Relaxed structures: TiCu2Al

In TiCu2Al, one Ti atom in 8 was replaced by Cr, Fe or Ru. All runs used one cell of 32 atoms, in which the atoms and the lattice relaxed.

Cr substituting for Ti in TiCu2Al (Fm-3m), 1 in 8, spin-polarized, relaxed in r2SCAN:
{"group": "Fm-3m", "cell": {"a": 11.955}, "sites": [["Al", "8c", 0.25, 0.25, 0.25], ["Al", "24e", 0, 0, 0.2487], ["Cr", "4a", 0, 0, 0], ["Cu", "32f", 0.1254, 0.1254, 0.3746], ["Cu", "32f", 0.126, 0.126, 0.126], ["Ti", "4b", 0, 0, 0.5], ["Ti", "24d", 0, 0.25, 0.25]]}

Cr substituting for Ti in TiCu2Al (Fm-3m), 1 in 8, spin-polarized, relaxed in PBEsol:
{"group": "Fm-3m", "cell": {"a": 11.897}, "sites": [["Al", "8c", 0.25, 0.25, 0.25], ["Al", "24e", 0, 0, 0.2485], ["Cr", "4a", 0, 0, 0], ["Cu", "32f", 0.1251, 0.1251, 0.1251], ["Cu", "32f", 0.1252, 0.1252, 0.3748], ["Ti", "4b", 0, 0, 0.5], ["Ti", "24d", 0, 0.25, 0.25]]}

Cr substituting for Ti in TiCu2Al (Fm-3m), 1 in 8, spin-polarized, relaxed in HSEsol:
{"group": "Fm-3m", "cell": {"a": 11.909}, "sites": [["Al", "8c", 0.25, 0.25, 0.25], ["Al", "24e", 0, 0, 0.2487], ["Cr", "4a", 0, 0, 0], ["Cu", "32f", 0.1259, 0.1259, 0.3741], ["Cu", "32f", 0.1267, 0.1267, 0.1267], ["Ti", "4b", 0, 0, 0.5], ["Ti", "24d", 0, 0.25, 0.25]]}

Cr substituting for Ti in TiCu2Al (Fm-3m), 1 in 8, spin-polarized, relaxed in HSE06:
{"group": "Fm-3m", "cell": {"a": 12.03}, "sites": [["Al", "8c", 0.25, 0.25, 0.25], ["Al", "24e", 0, 0, 0.2483], ["Cr", "4a", 0, 0, 0], ["Cu", "32f", 0.1261, 0.1261, 0.3739], ["Cu", "32f", 0.1268, 0.1268, 0.1268], ["Ti", "4b", 0, 0, 0.5], ["Ti", "24d", 0, 0.25, 0.25]]}

Fe substituting for Ti in TiCu2Al (Fm-3m), 1 in 8, spin-polarized, relaxed in r2SCAN:
{"group": "Fm-3m", "cell": {"a": 11.933}, "sites": [["Al", "8c", 0.25, 0.25, 0.25], ["Al", "24e", 0, 0, 0.2499], ["Cu", "32f", 0.1225, 0.1225, 0.1225], ["Cu", "32f", 0.1254, 0.1254, 0.3746], ["Fe", "4a", 0, 0, 0], ["Ti", "4b", 0, 0, 0.5], ["Ti", "24d", 0, 0.25, 0.25]]}

Fe substituting for Ti in TiCu2Al (Fm-3m), 1 in 8, spin-polarized, relaxed in PBEsol:
{"group": "Fm-3m", "cell": {"a": 11.881}, "sites": [["Al", "8c", 0.25, 0.25, 0.25], ["Al", "24e", 0, 0, 0.2492], ["Cu", "32f", 0.1228, 0.1228, 0.1228], ["Cu", "32f", 0.1253, 0.1253, 0.3747], ["Fe", "4a", 0, 0, 0], ["Ti", "4b", 0, 0, 0.5], ["Ti", "24d", 0, 0.25, 0.25]]}

Fe substituting for Ti in TiCu2Al (Fm-3m), 1 in 8, spin-polarized, relaxed in HSEsol:
{"group": "Fm-3m", "cell": {"a": 11.882}, "sites": [["Al", "8c", 0.25, 0.25, 0.25], ["Al", "24e", 0, 0, 0.2506], ["Cu", "32f", 0.1226, 0.1226, 0.1226], ["Cu", "32f", 0.1255, 0.1255, 0.3745], ["Fe", "4a", 0, 0, 0], ["Ti", "4b", 0, 0, 0.5], ["Ti", "24d", 0, 0.25, 0.25]]}

Fe substituting for Ti in TiCu2Al (Fm-3m), 1 in 8, spin-polarized, relaxed in HSE06:
{"group": "Fm-3m", "cell": {"a": 11.998}, "sites": [["Al", "8c", 0.25, 0.25, 0.25], ["Al", "24e", 0, 0, 0.2509], ["Cu", "32f", 0.1226, 0.1226, 0.1226], ["Cu", "32f", 0.1256, 0.1256, 0.3744], ["Fe", "4a", 0, 0, 0], ["Ti", "4b", 0, 0, 0.5], ["Ti", "24d", 0, 0.25, 0.25]]}

Ru substituting for Ti in TiCu2Al (Fm-3m), 1 in 8, relaxed in r2SCAN:
{"group": "Fm-3m", "cell": {"a": 11.934}, "sites": [["Al", "8c", 0.25, 0.25, 0.25], ["Al", "24e", 0, 0, 0.2446], ["Cu", "32f", 0.1251, 0.1251, 0.3749], ["Cu", "32f", 0.1279, 0.1279, 0.1279], ["Ru", "4a", 0, 0, 0], ["Ti", "4b", 0, 0, 0.5], ["Ti", "24d", 0, 0.25, 0.25]]}

Ru substituting for Ti in TiCu2Al (Fm-3m), 1 in 8, relaxed in PBEsol:
{"group": "Fm-3m", "cell": {"a": 11.889}, "sites": [["Al", "8c", 0.25, 0.25, 0.25], ["Al", "24e", 0, 0, 0.2447], ["Cu", "32f", 0.125, 0.125, 0.375], ["Cu", "32f", 0.1279, 0.1279, 0.1279], ["Ru", "4a", 0, 0, 0], ["Ti", "4b", 0, 0, 0.5], ["Ti", "24d", 0, 0.25, 0.25]]}

Ru substituting for Ti in TiCu2Al (Fm-3m), 1 in 8, relaxed in HSEsol:
{"group": "Fm-3m", "cell": {"a": 11.87}, "sites": [["Al", "8c", 0.25, 0.25, 0.25], ["Al", "24e", 0, 0, 0.2437], ["Cu", "32f", 0.1253, 0.1253, 0.3747], ["Cu", "32f", 0.1284, 0.1284, 0.1284], ["Ru", "4a", 0, 0, 0], ["Ti", "4b", 0, 0, 0.5], ["Ti", "24d", 0, 0.25, 0.25]]}

Ru substituting for Ti in TiCu2Al (Fm-3m), 1 in 8, relaxed in HSE06:
{"group": "Fm-3m", "cell": {"a": 11.98}, "sites": [["Al", "8c", 0.25, 0.25, 0.25], ["Al", "24e", 0, 0, 0.2437], ["Cu", "32f", 0.1253, 0.1253, 0.3747], ["Cu", "32f", 0.1283, 0.1283, 0.1283], ["Ru", "4a", 0, 0, 0], ["Ti", "4b", 0, 0, 0.5], ["Ti", "24d", 0, 0.25, 0.25]]}
